Computed properties of Fe3Pd (C2/m)

This crystal was modelled from Co3Pd (C2/m; itself made from Co by substitution) by replacing Co by Fe.

How was it computed?
VASP relaxed the cell in PBEsol, with PBE PAW potentials (Fe, Pd), a 450 eV cutoff, Gaussian smearing of 0.1 eV. A copy was also relaxed with the machine-learned potential MACE-MPA-0.

Computing times, on virtual CPUs of a shared server
Method | k-points | One run
PBEsol (VASP) | 9×9×9 | 3.6 min on 8 CPUs
MACE-MPA-0 | n/a | under 1 s on 1 CPU
One run is the wall time to compute the 8-atom cell from scratch, at fixed geometry with those k-points, plus any analysis of its bands, orbitals and charges, which differs between methods.

A machine-learned potential finds that this structure, once disturbed, distorts and gains at least 20 meV per atom. Bulk Fe3Pd was computed with parallel spins. At its relaxed geometry under PBEsol, one antiparallel start ends about 95 meV per magnetic atom higher, and no other order was tried.

Where are the atoms?
The crystal is monoclinic (C2/m). Its primitive cell in JSON:
{"lattice_angstrom": [[2.5934, -4.5081, -0.0408], [5.2008, -0.0133, -0.0408], [-1.3053, 0.7572, 4.2307]], "species": ["Fe", "Fe", "Fe", "Fe", "Fe", "Fe", "Pd", "Pd"], "fractional": [[0.8694, 0.3794, 0.7587], [0.6221, 0.6221, 0.2471], [0.3794, 0.8694, 0.7587], [0.6206, 0.1306, 0.2413], [0.3779, 0.3779, 0.7529], [0.1306, 0.6206, 0.2413], [0.8729, 0.8729, 0.737], [0.1271, 0.1271, 0.263]]}

What is known of its stability?
At 0 K, MACE-MPA-0 finds no imaginary vibration in a supercell of 64 atoms. In PBEsol it is unstable against its elements.

What does the calculation predict?
Property | PBEsol | MACE-MPA-0
Formation energy (eV/atom) | 0.099 | 0.072
Spin moment per atom (μB) | 2.07 | n/a
Volume per atom (Å³) | 12.34 | 13.04
Bulk modulus (GPa) | n/a | 132

It has no band gap in PBEsol, and the states at the Fermi level are mainly Fe d.